Relaxed structures: BaPdGa6

One point defect at a time was put into BaPdGa6: Ga vacancy (next to 5 Ga); Pd-on-Ga antisite (next to 3 Ga and 2 Pd); Ga-on-Pd antisite. The perfect cell has 32 atoms. Its lattice was held, and the atoms relaxed.

A neutral Ga vacancy (next to 5 Ga) in BaPdGa6 (P4/mmm), 32-atom cell, relaxed in r2SCAN:
{"group": "I4mm", "cell": {"a": 8.943, "c": 16.16}, "sites": [["Ba", "8c", 0.246, 0.246, 0.2501], ["Ga", "2a", 0, 0, 0.1643], ["Ga", "2a", 0, 0, 0.6742], ["Ga", "2a", 0, 0, 0.8321], ["Ga", "4b", 0, 0.5, 0.172], ["Ga", "4b", 0, 0.5, 0.3301], ["Ga", "8d", 0, 0.2437, 0.4177], ["Ga", "8d", 0, 0.2499, 0.5848], ["Ga", "8d", 0, 0.2524, 0.9165], ["Ga", "8d", 0, 0.2545, 0.0799], ["Pd", "8c", 0.2473, 0.2473, 0.5001]]}

A neutral Ga vacancy (next to 5 Ga) in BaPdGa6 (P4/mmm), 32-atom cell, relaxed in PBEsol:
{"group": "I4mm", "cell": {"a": 8.859, "c": 16.086}, "sites": [["Ba", "8c", 0.2476, 0.2476, 0.2498], ["Ga", "2a", 0, 0, 0.1713], ["Ga", "2a", 0, 0, 0.6744], ["Ga", "2a", 0, 0, 0.8304], ["Ga", "4b", 0, 0.5, 0.1729], ["Ga", "4b", 0, 0.5, 0.3298], ["Ga", "8d", 0, 0.2395, 0.4154], ["Ga", "8d", 0, 0.2499, 0.5846], ["Ga", "8d", 0, 0.2514, 0.9162], ["Ga", "8d", 0, 0.2517, 0.0814], ["Pd", "8c", 0.2478, 0.2478, 0.5001]]}

A neutral Pd-on-Ga antisite (next to 3 Ga and 2 Pd) in BaPdGa6 (P4/mmm), 32-atom cell, relaxed in r2SCAN:
32
Lattice="0 8.9428 0 -8.9428 0 0 4.4714 4.4714 8.0801" pbc="T T T"
Ba -4.471 4.468 0.012
Ba -4.471 8.946 0.012
Ga -6.773 2.236 1.301
Ga -2.17 2.236 1.301
Ga -6.712 6.707 1.307
Ga -2.231 6.707 1.307
Pd 0 2.236 2.613
Ga -4.471 2.236 2.662
Ga -6.784 4.412 2.723
Ga -2.159 4.412 2.723
Ga -4.471 6.707 2.688
Ga 0 6.707 2.698
Ga -6.784 9.002 2.723
Ga -2.159 9.002 2.723
Pd -4.471 4.457 4.009
Pd -4.471 8.957 4.009
Pd 0 4.565 4.124
Pd 0 8.849 4.124
Ga 0 11.178 5.25
Ga -2.258 4.472 5.38
Ga 2.258 4.472 5.38
Ga -4.471 6.707 5.354
Ga 0 6.707 5.434
Ga -2.258 8.942 5.38
Ga 2.258 8.942 5.38
Ga -4.471 11.178 5.352
Ga -2.254 6.707 6.815
Ga 2.254 6.707 6.815
Ga -2.213 11.178 6.8
Ga 2.213 11.178 6.8
Ba -4.471 8.966 8.041
Ba -4.471 13.391 8.041

A neutral Pd-on-Ga antisite (next to 3 Ga and 2 Pd) in BaPdGa6 (P4/mmm), 32-atom cell, relaxed in PBEsol:
32
Lattice="0 8.8586 0 -8.8586 0 0 4.4293 4.4293 8.0429" pbc="T T T"
Ba -4.429 4.424 0.016
Ba -4.429 8.863 0.016
Ga -6.719 2.215 1.279
Ga -2.14 2.215 1.279
Ga -6.647 6.644 1.283
Ga -2.211 6.644 1.283
Ga -4.429 2.215 2.631
Pd 0 2.215 2.608
Ga -6.724 4.37 2.698
Ga -2.134 4.37 2.698
Ga -4.429 6.644 2.661
Ga 0 6.644 2.673
Ga -6.724 8.918 2.698
Ga -2.134 8.918 2.698
Pd -4.429 4.417 3.986
Pd -4.429 8.871 3.986
Pd 0 4.528 4.107
Pd 0 8.76 4.107
Ga 0 11.073 5.225
Ga -4.429 6.644 5.34
Ga -4.429 11.073 5.337
Ga -2.239 4.433 5.366
Ga 2.239 4.433 5.366
Ga 0 6.644 5.436
Ga -2.239 8.855 5.366
Ga 2.239 8.855 5.366
Ga -2.237 6.644 6.804
Ga 2.237 6.644 6.804
Ga -2.186 11.073 6.783
Ga 2.186 11.073 6.783
Ba -4.429 8.885 8.002
Ba -4.429 13.261 8.002

A neutral Ga-on-Pd antisite in BaPdGa6 (P4/mmm), 32-atom cell, relaxed in r2SCAN:
{"group": "I4/mmm", "cell": {"a": 8.943, "c": 16.16}, "sites": [["Ba", "4d", 0, 0.5, 0.25], ["Ba", "4e", 0, 0, 0.2479], ["Ga", "2a", 0, 0, 0], ["Ga", "16m", 0.2489, 0.2489, 0.3297], ["Ga", "16n", 0, 0.248, 0.4169], ["Ga", "16n", 0, 0.2577, 0.0841], ["Pd", "2b", 0, 0, 0.5], ["Pd", "4c", 0, 0.5, 0]]}

A neutral Ga-on-Pd antisite in BaPdGa6 (P4/mmm), 32-atom cell, relaxed in PBEsol:
{"group": "I4/mmm", "cell": {"a": 8.859, "c": 16.086}, "sites": [["Ba", "4d", 0, 0.5, 0.25], ["Ba", "4e", 0, 0, 0.2483], ["Ga", "2a", 0, 0, 0], ["Ga", "16m", 0.2487, 0.2487, 0.3285], ["Ga", "16n", 0, 0.2481, 0.4164], ["Ga", "16n", 0, 0.2578, 0.0848], ["Pd", "2b", 0, 0, 0.5], ["Pd", "4c", 0, 0.5, 0]]}

A neutral Ga-on-Pd antisite in BaPdGa6 (P4/mmm), 32-atom cell, relaxed in r2SCAN+SOC:
{"group": "I4/mmm", "cell": {"a": 8.941, "c": 16.158}, "sites": [["Ba", "4d", 0, 0.5, 0.25], ["Ba", "4e", 0, 0, 0.2479], ["Ga", "2a", 0, 0, 0], ["Ga", "16m", 0.2489, 0.2489, 0.3297], ["Ga", "16n", 0, 0.248, 0.4169], ["Ga", "16n", 0, 0.2577, 0.0841], ["Pd", "2b", 0, 0, 0.5], ["Pd", "4c", 0, 0.5, 0]]}
